Relaxed structures: BiTaS2Se2

Hydrostatic pressure was applied to BiTaS2Se2. The atoms and the lattice relaxed at each pressure.

BiTaS2Se2 (P3m1), at 1.5 GPa, relaxed in PBE+D3(BJ):
{"group": "P3m1", "cell": {"a": 3.464, "c": 12.451}, "sites": [["Bi", "1a", 0, 0, 0.7309], ["S", "1b", "1/3", "2/3", 0.3824], ["S", "1c", "2/3", "1/3", 0.5876], ["Se", "1b", "1/3", "2/3", 0.1282], ["Se", "1c", "2/3", "1/3", 0.9067], ["Ta", "1a", 0, 0, 0.2642]]}

BiTaS2Se2 (P3m1), at 3 GPa, relaxed in PBE+D3(BJ):
{"group": "P3m1", "cell": {"a": 3.443, "c": 12.248}, "sites": [["Bi", "1a", 0, 0, 0.731], ["S", "1b", "1/3", "2/3", 0.3844], ["S", "1c", "2/3", "1/3", 0.585], ["Se", "1b", "1/3", "2/3", 0.1259], ["Se", "1c", "2/3", "1/3", 0.9097], ["Ta", "1a", 0, 0, 0.2641]]}

BiTaS2Se2 (P3m1), at 4.5 GPa, relaxed in PBE+D3(BJ):
{"group": "P3m1", "cell": {"a": 3.422, "c": 12.1}, "sites": [["Bi", "1a", 0, 0, 0.7309], ["S", "1b", "1/3", "2/3", 0.3862], ["S", "1c", "2/3", "1/3", 0.5829], ["Se", "1b", "1/3", "2/3", 0.1241], ["Se", "1c", "2/3", "1/3", 0.9118], ["Ta", "1a", 0, 0, 0.2641]]}
